Orthorhombic Fe2Ni from first principles

The starting structure is that of Fe (Im-3m), with 1/3 of the Fe replaced by Ni in one ordered arrangement.

Method
Structure relaxed by PBEsol in the program VASP. Also run on that structure: rSCAN (GPAW) and r2SCAN (VASP). Relaxed separately: the machine-learned potential MACE-MPA-0.

Computing times, on virtual CPUs of a shared Intel Xeon server
Method | k-points | One run
PBEsol (VASP) | 15×15×3 | not given
rSCAN (GPAW) | 15×15×3 | 8.3 min on 8 CPUs
r2SCAN (VASP) | 15×15×3 | not given
MACE-MPA-0 | n/a | under 1 s on 1 CPU
One run is the wall time to compute the 6-atom cell from scratch, at fixed geometry with those k-points, plus any analysis of its bands, orbitals and charges, which differs between methods.

The density of states is a broadened average over interpolated bands, and can be 20% or more from the value at the Fermi level itself. The spins were started parallel, and another order may lie lower.

Structure
Orthorhombic, Cmme (No. 67), with a = 2.857 Å, b = 3.882 Å, c = 11.667 Å
Fe 4g (0, 3/4, 0.0845), 4g (0, 1/4, 0.2531)
Ni 4g (0, 1/4, 0.5826)

Properties
Formation energy (eV/atom): PBEsol gives 0.022, MACE-MPA-0 gives 0.009
Spin moment per atom (μB): PBEsol gives 1.70, rSCAN gives 1.96, r2SCAN gives 1.97
Volume per atom (Å³): PBEsol gives 10.78, MACE-MPA-0 gives 11.66
Bulk modulus (GPa): MACE-MPA-0 gives 194
Density of states at E_F (states/eV per atom): PBEsol gives 1.08, rSCAN gives 0.74, r2SCAN gives 0.73

It has no band gap in PBEsol, and the states at the Fermi level are mainly Fe d and Ni d.

Stability
At 0 K, MACE-MPA-0 finds no imaginary vibration at the zone centre. In PBEsol it is unstable against its elements.